Relaxed structures: Ga5P4Sb

In Ga5P4Sb, every Ga atom was replaced by B, Al or In. Each began in the structure of Ga5P4Sb, and the atoms and the lattice relaxed within its symmetry.

Al5P4Sb (Imm2), held on the lattice of Ga5P4Sb, relaxed in PBE (VASP):
{"group": "Imm2", "cell": {"a": 3.992, "b": 19.968, "c": 5.634}, "sites": [["Al", "2b", 0, 0.5, 0.0455], ["Al", "4d", 0, 0.1106, 0.9882], ["Al", "4d", 0, 0.2999, 0.9902], ["P", "4d", 0, 0.2045, 0.249], ["P", "4d", 0, 0.3948, 0.2508], ["Sb", "2a", 0, 0, 0.2481]]}
